Relaxed structures: Zn8S7Se

Biaxial strain was applied to Zn8S7Se in the (0001) plane. Positive strain is tensile. Indices refer to the conventional cell of the ordered crystal (P3m1). The atoms and the rest of the lattice relaxed, so that the only stress is the imposed one.

Zn8S7Se (P3m1), relaxed in PBE (GPAW):
{"group": "P3m1", "cell": {"a": 3.871, "c": 25.321}, "sites": [["S", "1a", 0, 0, 0.4701], ["S", "1a", 0, 0, 0.8412], ["S", "1b", "1/3", "2/3", 0.2229], ["S", "1b", "1/3", "2/3", 0.5937], ["S", "1c", "2/3", "1/3", 0.3465], ["S", "1c", "2/3", "1/3", 0.7172], ["S", "1c", "2/3", "1/3", 0.9651], ["Se", "1a", 0, 0, 0.0932], ["Zn", "1a", 0, 0, 0.377], ["Zn", "1a", 0, 0, 0.7479], ["Zn", "1a", 0, 0, 0.9955], ["Zn", "1b", "1/3", "2/3", 0.1302], ["Zn", "1b", "1/3", "2/3", 0.5006], ["Zn", "1c", "2/3", "1/3", 0.2534], ["Zn", "1c", "2/3", "1/3", 0.6241], ["Zn", "1c", "2/3", "1/3", 0.8719]]}

Zn8S7Se (P3m1), -1.5% biaxial strain in the (0001) plane, relaxed in PBE (GPAW):
{"group": "P3m1", "cell": {"a": 3.813, "c": 25.553}, "sites": [["S", "1a", 0, 0, 0.4696], ["S", "1a", 0, 0, 0.8406], ["S", "1b", "1/3", "2/3", 0.2224], ["S", "1b", "1/3", "2/3", 0.5932], ["S", "1c", "2/3", "1/3", 0.346], ["S", "1c", "2/3", "1/3", 0.7167], ["S", "1c", "2/3", "1/3", 0.9645], ["Se", "1a", 0, 0, 0.0925], ["Zn", "1a", 0, 0, 0.3775], ["Zn", "1a", 0, 0, 0.7484], ["Zn", "1a", 0, 0, 0.996], ["Zn", "1b", "1/3", "2/3", 0.1308], ["Zn", "1b", "1/3", "2/3", 0.5011], ["Zn", "1c", "2/3", "1/3", 0.2539], ["Zn", "1c", "2/3", "1/3", 0.6247], ["Zn", "1c", "2/3", "1/3", 0.8723]]}

Zn8S7Se (P3m1), -0.75% biaxial strain in the (0001) plane, relaxed in PBE (GPAW):
{"group": "P3m1", "cell": {"a": 3.842, "c": 25.436}, "sites": [["S", "1a", 0, 0, 0.4698], ["S", "1a", 0, 0, 0.8409], ["S", "1b", "1/3", "2/3", 0.2227], ["S", "1b", "1/3", "2/3", 0.5934], ["S", "1c", "2/3", "1/3", 0.3463], ["S", "1c", "2/3", "1/3", 0.717], ["S", "1c", "2/3", "1/3", 0.9648], ["Se", "1a", 0, 0, 0.0928], ["Zn", "1a", 0, 0, 0.3773], ["Zn", "1a", 0, 0, 0.7482], ["Zn", "1a", 0, 0, 0.9957], ["Zn", "1b", "1/3", "2/3", 0.1305], ["Zn", "1b", "1/3", "2/3", 0.5008], ["Zn", "1c", "2/3", "1/3", 0.2536], ["Zn", "1c", "2/3", "1/3", 0.6244], ["Zn", "1c", "2/3", "1/3", 0.8721]]}

Zn8S7Se (P3m1), +0.75% biaxial strain in the (0001) plane, relaxed in PBE (GPAW):
{"group": "P3m1", "cell": {"a": 3.9, "c": 25.209}, "sites": [["S", "1a", 0, 0, 0.4703], ["S", "1a", 0, 0, 0.8414], ["S", "1b", "1/3", "2/3", 0.2231], ["S", "1b", "1/3", "2/3", 0.5939], ["S", "1c", "2/3", "1/3", 0.3467], ["S", "1c", "2/3", "1/3", 0.7175], ["S", "1c", "2/3", "1/3", 0.9654], ["Se", "1a", 0, 0, 0.0935], ["Zn", "1a", 0, 0, 0.3767], ["Zn", "1a", 0, 0, 0.7477], ["Zn", "1a", 0, 0, 0.9952], ["Zn", "1b", "1/3", "2/3", 0.1299], ["Zn", "1b", "1/3", "2/3", 0.5003], ["Zn", "1c", "2/3", "1/3", 0.2531], ["Zn", "1c", "2/3", "1/3", 0.6239], ["Zn", "1c", "2/3", "1/3", 0.8716]]}

Zn8S7Se (P3m1), +1.5% biaxial strain in the (0001) plane, relaxed in PBE (GPAW):
{"group": "P3m1", "cell": {"a": 3.929, "c": 25.1}, "sites": [["S", "1a", 0, 0, 0.4705], ["S", "1a", 0, 0, 0.8417], ["S", "1b", "1/3", "2/3", 0.2234], ["S", "1b", "1/3", "2/3", 0.5941], ["S", "1c", "2/3", "1/3", 0.347], ["S", "1c", "2/3", "1/3", 0.7177], ["S", "1c", "2/3", "1/3", 0.9657], ["Se", "1a", 0, 0, 0.0937], ["Zn", "1a", 0, 0, 0.3765], ["Zn", "1a", 0, 0, 0.7474], ["Zn", "1a", 0, 0, 0.995], ["Zn", "1b", "1/3", "2/3", 0.1296], ["Zn", "1b", "1/3", "2/3", 0.5001], ["Zn", "1c", "2/3", "1/3", 0.2529], ["Zn", "1c", "2/3", "1/3", 0.6236], ["Zn", "1c", "2/3", "1/3", 0.8714]]}

Zn8S7Se (P3m1), +1.5% biaxial strain in the (0001) plane, other dimensions held, relaxed in PBE (GPAW):
{"group": "P3m1", "cell": {"a": 3.929, "c": 25.322}, "sites": [["S", "1a", 0, 0, 0.4703], ["S", "1a", 0, 0, 0.8415], ["S", "1b", "1/3", "2/3", 0.2231], ["S", "1b", "1/3", "2/3", 0.5939], ["S", "1c", "2/3", "1/3", 0.3467], ["S", "1c", "2/3", "1/3", 0.7175], ["S", "1c", "2/3", "1/3", 0.9654], ["Se", "1a", 0, 0, 0.0936], ["Zn", "1a", 0, 0, 0.3767], ["Zn", "1a", 0, 0, 0.7477], ["Zn", "1a", 0, 0, 0.9952], ["Zn", "1b", "1/3", "2/3", 0.1298], ["Zn", "1b", "1/3", "2/3", 0.5003], ["Zn", "1c", "2/3", "1/3", 0.2531], ["Zn", "1c", "2/3", "1/3", 0.6239], ["Zn", "1c", "2/3", "1/3", 0.8716]]}
